Relaxed structures: TeSe

The amount of Bi in TeSe was varied, by putting it in place of one Te atom (site 1 of 2) in cells of 36, 24 and 12 atoms. In each cell the atoms and the lattice relaxed.

Bi substituting for Te (site 1 of 2) in TeSe (C2), 5.56% Bi, relaxed in PBEsol (VASP):
36
Lattice="-6.2257 3.7482 5.5549 -6.2257 -3.7482 -5.5549 0 -7.2553 10.9414" pbc="T T T"
Se -5.199 -3.733 -3.716
Te -6.852 -2.737 -1.854
Se -6.804 -4.663 -0.018
Te -8.908 -0.968 -0.015
Te -4.785 -1.044 0.05
Te -9.09 -3.668 1.795
Bi -4.929 -3.668 1.795
Se -7.278 0.019 1.858
Se -3.109 0.009 1.864
Te -4.785 -6.291 3.541
Te -8.908 -6.368 3.606
Se -10.875 -2.686 3.58
Se -6.804 -2.672 3.609
Se -2.565 -2.711 3.576
Te -8.943 1.023 3.714
Te -4.763 0.997 3.715
Te -10.989 -4.584 5.431
Te -6.852 -4.599 5.445
Te -2.717 -4.611 5.431
Se -4.682 -8.273 5.509
Te -6.84 2.79 5.529
Se -8.791 -0.877 5.57
Se -4.649 -0.902 5.566
Te -7.049 -7.296 7.266
Te -3.007 -7.296 7.266
Se -9.335 -3.597 7.282
Se -5.199 -3.603 7.307
Se -1.053 -3.607 7.287
Te -7.053 0.08 7.35
Se -4.682 -6.318 9.023
Se -8.787 -6.32 9.062
Se -0.493 -6.312 9.056
Te -6.84 -2.63 9.172
Se -6.719 -4.531 11.031
Se -2.561 -4.523 11.025
Te -5.007 -3.547 12.821

Bi substituting for Te (site 1 of 2) in TeSe (C2), 8.33% Bi, relaxed in PBEsol (VASP):
24
Lattice="-8.3061 0 0 4.153 -7.332 -0.057 -4.153 0.0841 11.0213" pbc="T T T"
Se 1.534 -4.636 0.018
Se -2.682 -4.605 0.065
Se 1.036 -7.293 1.781
Te -5.014 -3.652 1.808
Te -0.978 -3.652 1.808
Se -7.271 -0.011 1.836
Te -4.773 -6.351 3.634
Se -6.772 -2.668 3.598
Se -2.682 -2.699 3.552
Te -0.621 -6.33 3.654
Te -2.718 -4.685 5.525
Te -6.84 -4.569 5.457
Se -8.85 -0.949 5.525
Se -4.567 -0.915 5.557
Se -5.176 -3.595 7.311
Se -1.023 -3.625 7.327
Bi -6.963 0.056 7.348
Te -2.791 0.056 7.348
Se -4.697 -6.27 9.113
Se -0.414 -6.305 9.081
Te -6.871 -2.535 9.113
Te -2.687 -2.651 9.181
Te -8.926 -0.869 11.004
Te -4.774 -0.89 10.984

Bi substituting for Te (site 1 of 2) in TeSe (C2), 16.7% Bi, relaxed in PBEsol (VASP):
12
Lattice="2.0985 -3.6202 5.4234 -2.0798 3.7557 5.5096 -8.3232 0.0181 -0.0144" pbc="T T T"
Se -7.29 0.042 1.816
Se -3.091 0.046 1.784
Te -0.666 1.054 3.64
Te -4.781 1.021 3.668
Se -4.614 -0.917 5.488
Te -6.879 2.726 5.513
Te -2.709 2.811 5.471
Se -0.621 -0.897 5.564
Bi -6.97 0.103 7.294
Te -2.84 0.086 7.274
Se -4.653 1.067 8.988
Se -0.568 1.138 9.112
